Relaxed structures: HfV3O8

In HfV3O8, every V atom was replaced by Ti or Nb. Each began in the structure of HfV3O8, and the atoms and the lattice relaxed within its symmetry.

HfV3O8 (C2/m), spin-polarized, relaxed in PBE (VASP):
{"group": "C2/m", "cell": {"a": 9.256, "b": 5.945, "c": 4.656, "beta": 90.67}, "sites": [["Hf", "2d", 0, 0.5, 0.5], ["O", "4i", 0.1512, 0.5, 0.1767], ["O", "4i", 0.155, 0, 0.2042], ["O", "8j", 0.1013, 0.2321, 0.7021], ["V", "2c", 0, 0, 0.5], ["V", "4e", 0.25, 0.25, 0]]}

HfV3O8 (C2/m), spin-polarized, relaxed in LDA (SIESTA):
{"group": "C2/m", "cell": {"a": 9.048, "b": 5.849, "c": 4.571, "beta": 90.6}, "sites": [["Hf", "2d", 0, 0.5, 0.5], ["O", "4i", 0.1502, 0.5, 0.1736], ["O", "4i", 0.1539, 0, 0.2031], ["O", "8j", 0.1028, 0.2312, 0.7015], ["V", "2c", 0, 0, 0.5], ["V", "4e", 0.25, 0.25, 0]]}

HfTi3O8 (C2/m), relaxed in PBE (VASP):
{"group": "C2/m", "cell": {"a": 9.376, "b": 6.079, "c": 4.704, "beta": 90.4}, "sites": [["Hf", "2d", 0, 0.5, 0.5], ["O", "4i", 0.1526, 0.5, 0.1804], ["O", "4i", 0.1558, 0, 0.1993], ["O", "8j", 0.0998, 0.2373, 0.6989], ["Ti", "2c", 0, 0, 0.5], ["Ti", "4e", 0.25, 0.25, 0]]}

HfTi3O8 (C2/m), relaxed in LDA (SIESTA):
{"group": "C2/m", "cell": {"a": 9.177, "b": 5.995, "c": 4.613, "beta": 90.37}, "sites": [["Hf", "2d", 0, 0.5, 0.5], ["O", "4i", 0.1519, 0.5, 0.1788], ["O", "4i", 0.1551, 0, 0.2002], ["O", "8j", 0.1006, 0.2368, 0.6991], ["Ti", "2c", 0, 0, 0.5], ["Ti", "4e", 0.25, 0.25, 0]]}

HfNb3O8 (C2/m), unstable to distortion according to a learned potential, relaxed in PBE (VASP):
{"group": "C2/m", "cell": {"a": 9.809, "b": 6.11, "c": 4.887, "beta": 90.75}, "sites": [["Hf", "2d", 0, 0.5, 0.5], ["Nb", "2c", 0, 0, 0.5], ["Nb", "4e", 0.25, 0.25, 0], ["O", "4i", 0.149, 0, 0.2082], ["O", "4i", 0.1493, 0.5, 0.2008], ["O", "8j", 0.1003, 0.2432, 0.7047]]}

HfNb3O8 (C2/m), unstable to distortion according to a learned potential, relaxed in LDA (SIESTA):
{"group": "C2/m", "cell": {"a": 9.657, "b": 6.033, "c": 4.805, "beta": 90.61}, "sites": [["Hf", "2d", 0, 0.5, 0.5], ["Nb", "2c", 0, 0, 0.5], ["Nb", "4e", 0.25, 0.25, 0], ["O", "4i", 0.1495, 0, 0.2077], ["O", "4i", 0.1498, 0.5, 0.2012], ["O", "8j", 0.1003, 0.2437, 0.7052]]}

HfNb3O8 (C2/m), held on the lattice of HfV3O8, relaxed in PBE (VASP):
{"group": "C2/m", "cell": {"a": 9.256, "b": 5.945, "c": 4.656, "beta": 90.67}, "sites": [["Hf", "2d", 0, 0.5, 0.5], ["Nb", "2c", 0, 0, 0.5], ["Nb", "4e", 0.25, 0.25, 0], ["O", "4i", 0.1254, 0.5, 0.1542], ["O", "4i", 0.1256, 0, 0.1625], ["O", "8j", 0.1241, 0.2437, 0.6595]]}

HfNb3O8 (C2/m), held on the lattice of HfV3O8, relaxed in LDA (SIESTA):
{"group": "C2/m", "cell": {"a": 9.052, "b": 5.849, "c": 4.569, "beta": 90.61}, "sites": [["Hf", "2d", 0, 0.5, 0.5], ["Nb", "2c", 0, 0, 0.5], ["Nb", "4e", 0.25, 0.25, 0], ["O", "4i", 0.12, 0, 0.15], ["O", "4i", 0.1201, 0.5, 0.1428], ["O", "8j", 0.1299, 0.2447, 0.6474]]}
